Relaxed structures: NbMoGe2Si2

The amount of In in NbMoGe2Si2 was varied, by putting it in place of one Ge atom (next to 1 Ge, 4 Mo, 1 Nb and 4 Si) in cells of 24 and 12 atoms. In each cell the atoms and the lattice relaxed.

NbMoGe2Si2 (Pm), relaxed in rSCAN (VASP):
{"group": "Pm", "cell": {"a": 6.307, "b": 3.396, "c": 8.72, "beta": 90.07}, "sites": [["Ge", "1a", 0.3773, 0, 0.4549], ["Ge", "1b", 0.0696, 0.5, 0.373], ["Ge", "1b", 0.1301, 0.5, 0.9629], ["Ge", "1b", 0.5708, 0.5, 0.1265], ["Mo", "1a", 0.2483, 0, 0.1732], ["Mo", "1a", 0.7528, 0, 0.3266], ["Nb", "1b", 0.2524, 0.5, 0.675], ["Nb", "1b", 0.7477, 0.5, 0.8246], ["Si", "1a", 0.4224, 0, 0.8818], ["Si", "1a", 0.8664, 0, 0.0465], ["Si", "1a", 0.9185, 0, 0.6191], ["Si", "1b", 0.6437, 0.5, 0.5361]]}

In substituting for Ge (next to 1 Ge, 4 Mo, 1 Nb and 4 Si) in NbMoGe2Si2 (Pm), 12.5% In, relaxed in PBE (GPAW):
24
Lattice="0 -6.8599 0 6.389 -3.4299 -0.0049 -0.0071 3.4299 8.7969" pbc="T T T"
Ge 0.844 -1.715 0.332
Ge 0.81 -5.145 0.366
Si 2.705 -6.847 1.076
Si 2.705 -3.443 1.076
Nb 4.78 -5.145 1.547
Nb 4.783 -8.575 1.572
Nb 1.632 -5.145 2.878
Nb 1.616 -1.715 2.859
Si 5.886 -6.857 3.335
Si 5.886 -3.433 3.335
Si 4.121 -5.145 4.085
Si 4.114 -1.715 4.056
Ge 2.418 -3.415 4.805
Ge 2.418 -0.015 4.805
Ge 0.404 -1.715 5.496
Ge 0.476 1.715 5.515
Mo 4.848 -6.921 5.876
Mo 4.848 -3.368 5.876
Mo 1.502 -3.365 7.268
Mo 1.502 -0.065 7.268
In 3.593 -5.145 7.632
Ge 3.624 -1.715 7.671
Si 5.535 -3.409 8.387
Si 5.535 -0.021 8.387

In substituting for Ge (next to 1 Ge, 4 Mo, 1 Nb and 4 Si) in NbMoGe2Si2 (Pm), 25% In, relaxed in PBE (GPAW):
12
Lattice="0 -3.4473 0 -6.4492 0 0.0309 0.0429 0 -8.8417" pbc="T T T"
Ge -5.571 -1.724 -8.454
Si -3.689 0 -7.68
Nb -1.581 -1.724 -7.243
Nb -4.776 -1.724 -5.916
Si -0.479 0 -5.49
Si -2.254 -1.724 -4.732
Ge -3.963 0 -3.973
Ge -5.963 -1.724 -3.303
Mo -1.473 0 -2.971
Mo -5.007 0 -1.511
In -2.834 -1.724 -1.199
Si -0.847 0 -0.393

In substituting for Ge (next to 1 Ge, 4 Mo, 1 Nb and 4 Si) in NbMoGe2Si2 (Pm), 25% In, relaxed in rSCAN (VASP):
12
Lattice="0 -3.44 0 -6.4178 0 0.0267 0.037 0 -8.805" pbc="T T T"
Ge -5.554 -1.72 -8.434
Si -3.697 0 -7.676
Nb -1.579 -1.72 -7.209
Nb -4.755 -1.72 -5.896
Si -0.497 0 -5.454
Si -2.246 -1.72 -4.699
Ge -3.943 0 -3.958
Ge -5.927 -1.72 -3.286
Mo -1.466 0 -2.961
Mo -4.975 0 -1.507
In -2.811 -1.72 -1.194
Si -0.835 0 -0.395
